Relaxed structures: KMgAs

In KMgAs, one Mg atom in 8 was replaced by Al, Cu or Bi. All runs used one cell of 24 atoms, in which the atoms and the lattice relaxed.

Al substituting for Mg in KMgAs (P4/nmm), 1 in 8, spin-polarized, relaxed in PBE (VASP):
{"group": "I-4m2", "cell": {"a": 9.176, "c": 15.748}, "sites": [["Al", "2a", 0, 0, 0], ["As", "8i", 0, 0.2422, 0.9071], ["As", "8i", 0, 0.2503, 0.4047], ["K", "8i", 0, 0.2491, 0.678], ["K", "8i", 0, 0.25, 0.1766], ["Mg", "2b", 0, 0, 0.5], ["Mg", "4f", 0, 0.5, 0.5005], ["Mg", "8g", 0.2491, 0.2491, 0.5]]}

Cu substituting for Mg in KMgAs (P4/nmm), 1 in 8, spin-polarized, relaxed in PBE (VASP):
{"group": "I-4m2", "cell": {"a": 9.022, "c": 15.901}, "sites": [["As", "8i", 0, 0.2426, 0.9033], ["As", "8i", 0, 0.2514, 0.4052], ["Cu", "2a", 0, 0, 0], ["K", "8i", 0, 0.2483, 0.1763], ["K", "8i", 0, 0.2485, 0.6773], ["Mg", "2b", 0, 0, 0.5], ["Mg", "4f", 0, 0.5, 0.5013], ["Mg", "8g", 0.2445, 0.2445, 0]]}

Bi substituting for Mg in KMgAs (P4/nmm), 1 in 8, spin-polarized, relaxed in PBE (VASP):
{"group": "I-4m2", "cell": {"a": 9.341, "c": 15.788}, "sites": [["As", "8i", 0, 0.2485, 0.4039], ["As", "8i", 0, 0.2717, 0.9019], ["Bi", "2a", 0, 0, 0], ["K", "8i", 0, 0.2484, 0.6784], ["K", "8i", 0, 0.2489, 0.1784], ["Mg", "2b", 0, 0, 0.5], ["Mg", "4f", 0, 0.5, 0.0037], ["Mg", "8g", 0.2461, 0.2461, 0.5]]}
